Relaxed structures: Sn3SSeTe

The Se and Te atoms of Sn3SSeTe were arranged in different patterns on the sites that they share. All patterns used one cell of 12 atoms with 4 of these sites, and the atoms and the lattice relaxed.

Sn3SSeTe (C2), relaxed in r2SCAN (our DFT code):
{"group": "C2", "cell": {"a": 7.446, "b": 13.234, "c": 4.244, "beta": 124.73}, "sites": [["S", "2b", 0, 0.8471, 0.5], ["Se", "2b", 0, 0.174, 0.5], ["Sn", "2a", 0, 0.3166, 0], ["Sn", "2a", 0, 0.6718, 0], ["Sn", "2a", 0, 0.9795, 0], ["Te", "2b", 0, 0.511, 0.5]]}

Sn3SSeTe (C2), relaxed in optB88-vdW (CP2K):
{"group": "C2", "cell": {"a": 7.588, "b": 13.514, "c": 4.328, "beta": 124.76}, "sites": [["S", "2b", 0, 0.8466, 0.5], ["Se", "2b", 0, 0.1742, 0.5], ["Sn", "2a", 0, 0.3164, 0], ["Sn", "2a", 0, 0.6713, 0], ["Sn", "2a", 0, 0.9794, 0], ["Te", "2b", 0, 0.5121, 0.5]]}

Sn3SSeTe (C2), C2 order with 71% unlike pairs, unstable to distortion according to a learned potential, relaxed in r2SCAN (our DFT code):
{"group": "C2", "cell": {"a": 7.396, "b": 13.438, "c": 7.475, "beta": 110.76}, "sites": [["S", "2a", 0, 0.4133, 0], ["S", "2b", 0, 0.8972, 0.5], ["Se", "2a", 0, 0.0641, 0], ["Se", "2b", 0, 0.2364, 0.5], ["Sn", "4c", 0.2302, 0.0862, 0.7427], ["Sn", "4c", 0.2421, 0.4251, 0.7707], ["Sn", "4c", 0.2475, 0.2735, 0.2638], ["Te", "2a", 0, 0.7363, 0], ["Te", "2b", 0, 0.5832, 0.5]]}

Sn3SSeTe (C2), C2 order with 71% unlike pairs, unstable to distortion according to a learned potential, relaxed in PBEsol (our DFT code) (doubtful: it relaxed to a cell whose proportions differ from the given one's by over 8%):
{"group": "C2", "cell": {"a": 7.317, "b": 12.788, "c": 7.36, "beta": 109.93}, "sites": [["S", "2a", 0, 0.4225, 0], ["S", "2b", 0, 0.907, 0.5], ["Se", "2a", 0, 0.0802, 0], ["Se", "2b", 0, 0.2469, 0.5], ["Sn", "4c", 0.2334, 0.073, 0.7486], ["Sn", "4c", 0.2367, 0.2653, 0.2527], ["Sn", "4c", 0.2495, 0.4183, 0.7538], ["Te", "2a", 0, 0.7398, 0], ["Te", "2b", 0, 0.5906, 0.5]]}

Sn3SSeTe (C2), C2 order with 71% unlike pairs, unstable to distortion according to a learned potential, relaxed in optB88-vdW (CP2K):
{"group": "C2", "cell": {"a": 7.554, "b": 13.633, "c": 7.597, "beta": 110.5}, "sites": [["S", "2a", 0, 0.4109, 0], ["S", "2b", 0, 0.8998, 0.5], ["Se", "2a", 0, 0.0673, 0], ["Se", "2b", 0, 0.2367, 0.5], ["Sn", "4c", 0.2322, 0.0856, 0.7442], ["Sn", "4c", 0.2442, 0.2737, 0.2584], ["Sn", "4c", 0.2486, 0.4255, 0.7627], ["Te", "2a", 0, 0.7349, 0], ["Te", "2b", 0, 0.5806, 0.5]]}

Sn3SSeTe (C2/m), C2 order with 57% unlike pairs, unstable to distortion according to a learned potential, relaxed in PBEsol (our DFT code) (doubtful: it relaxed to a cell whose proportions differ from the given one's by over 8%):
{"group": "C2/m", "cell": {"a": 7.341, "b": 12.738, "c": 7.345, "beta": 109.9}, "sites": [["S", "2a", 0, 0, 0], ["S", "2d", 0, 0.5, 0.5], ["Se", "4g", 0, 0.3228, 0], ["Sn", "4i", 0.2321, 0.5, 0.2446], ["Sn", "8j", 0.2495, 0.1543, 0.2357], ["Te", "4h", 0, 0.1677, 0.5]]}

Sn3SSeTe (C2/m), C2 order with 57% unlike pairs, unstable to distortion according to a learned potential, relaxed in optB88-vdW (CP2K) (doubtful: the cell's symmetry or starting geometry may have kept it from a lower structure):
{"group": "C2/m", "cell": {"a": 7.594, "b": 13.142, "c": 7.589, "beta": 109.77}, "sites": [["S", "2a", 0, 0, 0], ["S", "2d", 0, 0.5, 0.5], ["Se", "4g", 0, 0.3231, 0], ["Sn", "4i", 0.234, 0.5, 0.2513], ["Sn", "8j", 0.2476, 0.1557, 0.2343], ["Te", "4h", 0, 0.1668, 0.5]]}
